Relaxed structures: Pb2ZrSnO6

In Pb2ZrSnO6, every Pb atom was replaced by Sr or Ba. Each began in the structure of Pb2ZrSnO6, and the atoms and the lattice relaxed within its symmetry.

Pb2ZrSnO6 (P4mm), unstable to distortion according to a learned potential, relaxed in r2SCAN (VASP):
{"group": "P4mm", "cell": {"a": 4.133, "c": 8.314}, "sites": [["O", "1b", 0.5, 0.5, 0.0124], ["O", "1b", 0.5, 0.5, 0.5203], ["O", "2c", 0, 0.5, 0.2471], ["O", "2c", 0, 0.5, 0.7448], ["Pb", "1a", 0, 0, 0.0585], ["Pb", "1a", 0, 0, 0.5642], ["Sn", "1b", 0.5, 0.5, 0.7733], ["Zr", "1b", 0.5, 0.5, 0.2778]]}

Pb2ZrSnO6 (P4mm), unstable to distortion according to a learned potential, relaxed in PBE (GPAW):
{"group": "P4mm", "cell": {"a": 4.162, "c": 8.368}, "sites": [["O", "1b", 0.5, 0.5, 0.0126], ["O", "1b", 0.5, 0.5, 0.5183], ["O", "2c", 0, 0.5, 0.2485], ["O", "2c", 0, 0.5, 0.7427], ["Pb", "1a", 0, 0, 0.0614], ["Pb", "1a", 0, 0, 0.5641], ["Sn", "1b", 0.5, 0.5, 0.7733], ["Zr", "1b", 0.5, 0.5, 0.2782]]}

Sr2ZrSnO6 (P4/mmm), unstable to distortion according to a learned potential, relaxed in r2SCAN (VASP):
{"group": "P4/mmm", "cell": {"a": 4.12, "c": 8.181}, "sites": [["O", "2e", 0, 0.5, 0.5], ["O", "2f", 0, 0.5, 0], ["O", "2h", 0.5, 0.5, 0.2534], ["Sn", "1d", 0.5, 0.5, 0.5], ["Sr", "2g", 0, 0, 0.2548], ["Zr", "1c", 0.5, 0.5, 0]]}

Ba2ZrSnO6 (P4/mmm), held on the lattice of Pb2ZrSnO6, relaxed in r2SCAN (VASP):
{"group": "P4/mmm", "cell": {"a": 4.133, "c": 8.313}, "sites": [["Ba", "2g", 0, 0, 0.2535], ["O", "2e", 0, 0.5, 0.5], ["O", "2f", 0, 0.5, 0], ["O", "2h", 0.5, 0.5, 0.2531], ["Sn", "1d", 0.5, 0.5, 0.5], ["Zr", "1c", 0.5, 0.5, 0]]}

Ba2ZrSnO6 (P4/mmm), held on the lattice of Pb2ZrSnO6, relaxed in PBE (GPAW):
{"group": "P4/mmm", "cell": {"a": 4.162, "c": 8.368}, "sites": [["Ba", "2g", 0, 0, 0.253], ["O", "2e", 0, 0.5, 0.5], ["O", "2f", 0, 0.5, 0], ["O", "2h", 0.5, 0.5, 0.252], ["Sn", "1d", 0.5, 0.5, 0.5], ["Zr", "1c", 0.5, 0.5, 0]]}
